Relaxed structures: IrCo4Ni

In IrCo4Ni, every Ir atom was replaced by Ru, Rh or Pt. Each began in the structure of IrCo4Ni, and the atoms and the lattice relaxed within its symmetry.

IrCo4Ni (P3m1), spin-polarized, relaxed in LDA (GPAW):
{"group": "P3m1", "cell": {"a": 2.529, "c": 11.834}, "sites": [["Co", "1b", "1/3", "2/3", 0.4122], ["Co", "1c", "2/3", "1/3", 0.2511], ["Co", "1c", "2/3", "1/3", 0.5737], ["Co", "1c", "2/3", "1/3", 0.9254], ["Ir", "1b", "1/3", "2/3", 0.7497], ["Ni", "1b", "1/3", "2/3", 0.0879]]}

RuCo4Ni (P3m1), spin-polarized, relaxed in LDA (GPAW):
{"group": "P3m1", "cell": {"a": 2.502, "c": 11.798}, "sites": [["Co", "1b", "1/3", "2/3", 0.4133], ["Co", "1c", "2/3", "1/3", 0.2514], ["Co", "1c", "2/3", "1/3", 0.5769], ["Co", "1c", "2/3", "1/3", 0.9219], ["Ni", "1b", "1/3", "2/3", 0.0867], ["Ru", "1b", "1/3", "2/3", 0.7498]]}

RhCo4Ni (P3m1), spin-polarized, relaxed in PBEsol (VASP) (doubtful):
{"group": "P3m1", "cell": {"a": 2.527, "c": 12.029}, "sites": [["Co", "1b", "1/3", "2/3", 0.4123], ["Co", "1c", "2/3", "1/3", 0.2512], ["Co", "1c", "2/3", "1/3", 0.5737], ["Co", "1c", "2/3", "1/3", 0.9252], ["Ni", "1b", "1/3", "2/3", 0.0878], ["Rh", "1b", "1/3", "2/3", 0.7498]]}

RhCo4Ni (P3m1), spin-polarized, relaxed in LDA (GPAW):
{"group": "P3m1", "cell": {"a": 2.505, "c": 11.906}, "sites": [["Co", "1b", "1/3", "2/3", 0.4125], ["Co", "1c", "2/3", "1/3", 0.251], ["Co", "1c", "2/3", "1/3", 0.5737], ["Co", "1c", "2/3", "1/3", 0.9253], ["Ni", "1b", "1/3", "2/3", 0.0876], ["Rh", "1b", "1/3", "2/3", 0.7498]]}

PtCo4Ni (P3m1), spin-polarized, relaxed in LDA (GPAW):
{"group": "P3m1", "cell": {"a": 2.535, "c": 11.993}, "sites": [["Co", "1b", "1/3", "2/3", 0.4103], ["Co", "1c", "2/3", "1/3", 0.2507], ["Co", "1c", "2/3", "1/3", 0.5683], ["Co", "1c", "2/3", "1/3", 0.9309], ["Ni", "1b", "1/3", "2/3", 0.09], ["Pt", "1b", "1/3", "2/3", 0.7498]]}
